Crystal record: Zr2Mo3Ir (R-3m)

Zr2Mo3Ir was derived from Zr2V3Ir (R-3m) by replacing V by Mo.

How was it computed?
Our DFT code relaxed the cell in r2SCAN, with our DFT code's soft PAW datasets, plane waves to 500 eV, Gaussian smearing of 0.1 eV. A copy was also relaxed with the hybrid HSE06 (our DFT code), PBEsol (our DFT code) and the machine-learned potential SevenNet-l3i5.

Computing times, on virtual CPUs of a shared AMD EPYC server
Method | k-points | One run
r2SCAN (our DFT code) | 9×9×9 | 52 s on 1 CPU
PBEsol (our DFT code) | 9×9×9 | 35 s on 1 CPU
r2SCAN+rVV10 (our DFT code) | 9×9×9 | 34 s on 1 CPU
mBEEF (VASP) | 9×9×9 | not given
HSE06 (our DFT code) | 7×7×7 | 46 s on 4 CPUs
SevenNet-l3i5 | n/a | under 1 s on 1 CPU
PBEsol+DMFT (w2dynamics) | 10×10×10 | not given
One run is the wall time to compute the 6-atom cell from scratch, at fixed geometry with those k-points, plus any analysis of its bands, orbitals and charges, which differs between methods. DMFT's k-points and times are for primitive cells, which can have fewer atoms, and one run covers its bands and all the iterations of its loop.

HSE06 tends to make a metal's bands too wide and its moments too large, so a GGA is often nearer to measurement. The density of states is a broadened average over interpolated bands, and can be 20% or more from the value at the Fermi level itself.

Where are the atoms?
The crystal is trigonal (R-3m). Its primitive cell in POSCAR format:
Zr2Mo3Ir
1.0
2.6031 1.5029 4.5417
-2.6031 1.5029 4.5417
0 -3.0058 4.5417
Mo Zr Ir
3 2 1
Direct
0 0 0.5
0.5 0 0
0 0.5 0
0.3732 0.3732 0.3732
0.6268 0.6268 0.6268
0 0 0

What does the calculation predict?
Property | r2SCAN | HSE06 | PBEsol | SevenNet-l3i5
Formation energy (eV/atom) | −0.348 | −0.333 | −0.325 | −0.364
Volume per atom (Å³) | 17.77 | 17.54 | 17.38 | 17.99
Bulk modulus (GPa) | n/a | n/a | 220 | 222
Density of states at E_F (states/eV per atom) | 0.72 | 0.62 | 0.76 | n/a
Shear modulus (GPa) | n/a | n/a | 66 | 36
Debye temperature from elasticity (K) | n/a | n/a | 325 | 241
Highest phonon at Γ (cm⁻¹) | 297 | 299 | 308 | 263

It has no band gap in r2SCAN, and the states at the Fermi level are mainly Mo d and Zr d. It has none in HSE06 either. Dynamical mean-field theory (PBEsol+DMFT in w2dynamics; U = 3.2 eV and J = 0.53 eV on Mo d) describes the paramagnet at 600 K. Such results depend on U and J. The paramagnet is a Fermi liquid. It has a mass enhancement of 1.1 and no large unscreened d moment.

What is known of its stability?
At 0 K, r2SCAN finds no imaginary vibration at the zone centre.